Relaxed structures: PdNi3Si2

In PdNi3Si2, every Pd atom was replaced by Fe or Ir. Each began in the structure of PdNi3Si2, and the atoms and the lattice relaxed within its symmetry.

FeNi3Si2 (P-3m1), held on the lattice of PdNi3Si2, spin-polarized, relaxed in PBE (VASP):
{"group": "P-3m1", "cell": {"a": 3.947, "c": 5.294}, "sites": [["Fe", "1b", 0, 0, 0.5], ["Ni", "1a", 0, 0, 0], ["Ni", "2d", "1/3", "2/3", 0.2349], ["Si", "2d", "1/3", "2/3", 0.7377]]}
